Crystal record: BaPtTe (I41md)

BaPtTe was derived from BaPdTe (I41md) by replacing Pd by Pt.

Our DFT code relaxed the cell in r2SCAN, with our DFT code's soft PAW datasets, plane waves to 500 eV, Gaussian smearing of 0.1 eV. A copy was also relaxed with the hybrid HSE06 (our DFT code), PBEsol (our DFT code) and r2SCAN+SOC (our DFT code).

Computing times, on virtual CPUs of a shared AMD EPYC server
Method | k-points | One run
r2SCAN (our DFT code) | 8×8×8 | 90 s on 1 CPU
PBEsol (our DFT code) | 8×8×8 | 63 s on 1 CPU
SCAN+rVV10 (VASP) | 8×8×8 | not given
r2SCAN+SOC (our DFT code) | 8×8×8 | 1.9 min on 4 CPUs
HSE06 (our DFT code) | 8×8×8 | 1.7 min on 12 CPUs
One run is the wall time to compute the 6-atom cell from scratch, at fixed geometry with those k-points, plus any analysis of its bands, orbitals and charges, which differs between methods.

The density of states is a broadened average over interpolated bands, and can be 20% or more from the value at the Fermi level itself. A review of the runs doubts the band gap from HSE06 (our DFT code), as the k-points may have missed a band edge, or a crossing of bands.

data_BaPtTe
_symmetry_space_group_name_H-M 'I41md'
_symmetry_Int_Tables_number 109
_cell_length_a 4.67
_cell_length_b 4.67
_cell_length_c 16.06
_cell_angle_alpha 90
_cell_angle_beta 90
_cell_angle_gamma 90
loop_
_atom_site_label
_atom_site_fract_x
_atom_site_fract_y
_atom_site_fract_z
Pt1 0 0 0.5844
Te1 0 0 0.4153
Ba1 0 0 0.9992

At 0 K, r2SCAN finds no imaginary vibration at the zone centre.

Property | r2SCAN | HSE06 | PBEsol | r2SCAN+SOC
Band gap (eV) | 0.04 | 0.13 | 0.00 | 0.00
Formation energy (eV/atom) | −1.284 | −1.339 | −1.113 | −1.237
Volume per atom (Å³) | 29.19 | 28.95 | 28.11 | 29.11
Bulk modulus (GPa) | n/a | 65 | 69 | n/a
Density of states at E_F (states/eV per atom) | n/a | n/a | 0.08 | 0.04
Shear modulus (GPa) | n/a | 27 | 25 | n/a
Debye temperature from elasticity (K) | n/a | 190 | 181 | n/a
Highest phonon at Γ (cm⁻¹) | 159 | n/a | 167 | n/a

The r2SCAN gap is so narrow that the bands may be crossed or inverted.